Monoclinic NbW3Mo6 from first principles

The starting structure is a calculated one from the Alexandria database (agm006040361).

r2SCAN: meta-GGA DFT (our DFT code), gave the structure
HSE06: hybrid DFT (our DFT code), at the r2SCAN geometry
PBEsol: plane-wave DFT (our DFT code), relaxed for itself

Computing times, on virtual CPUs of a shared AMD EPYC server
Method | k-points | One run
r2SCAN (our DFT code) | 5×8×4 | 1.7 min on 4 CPUs
r2SCAN (VASP) | 5×8×4 | not given
PBEsol (our DFT code) | 5×8×4 | 96 s on 2 CPUs
r2SCAN+SOC (our DFT code) | 5×8×4 | 2.2 min on 8 CPUs
HSE06 (our DFT code) | 5×8×4 | 81 s on 16 CPUs
HSE12s (our DFT code) | 5×8×4 | 92 s on 16 CPUs
One run is the wall time to compute the 20-atom cell from scratch, at fixed geometry with those k-points, plus any analysis of its bands, orbitals and charges, which differs between methods.

HSE06 tends to make a metal's bands too wide and its moments too large, so a GGA is often nearer to measurement. The density of states is a broadened average over interpolated bands, and can be 20% or more from the value at the Fermi level itself.

The crystal is monoclinic (P21/m). Its primitive cell in fractional coordinates:
a, b, c = 7.768, 4.477, 9.513 Å; α, β, γ = 90°, 105.74°, 90°
Nb 0.0502 0.75 0.3988
Nb 0.9498 0.25 0.6012
Mo 0.1532 0.75 0.7037
Mo 0.8468 0.25 0.2963
Mo 0.3506 0.75 0.2973
Mo 0.6494 0.25 0.7027
Mo 0.551 0.75 0.9011
Mo 0.449 0.25 0.0989
Mo 0.7453 0.75 0.5
Mo 0.2547 0.25 0.5
Mo 0.8497 0.75 0.8027
Mo 0.1503 0.25 0.1973
Mo 0.9496 0.75 0.0976
Mo 0.0504 0.25 0.9024
W 0.2508 0.75 0.9988
W 0.7492 0.25 0.0012
W 0.4505 0.75 0.6
W 0.5495 0.25 0.4
W 0.6487 0.75 0.1999
W 0.3513 0.25 0.8001

At 0 K, PBEsol finds no imaginary vibration at the zone centre.

Property | r2SCAN | HSE06 | PBEsol
Formation energy (eV/atom) | −0.045 | n/a | −0.047
Volume per atom (Å³) | 15.92 | n/a | 15.62
Bulk modulus (GPa) | n/a | n/a | 282
Density of states within 0.4 eV of E_F (states/eV per atom) | 0.48 | 0.38 | 0.53
Shear modulus (GPa) | n/a | n/a | 128

It has no band gap in r2SCAN. It has none in HSE06 or HSE12s either. The machine-learned potential SevenNet-l3i5 disagrees on the shear modulus, giving 52 GPa.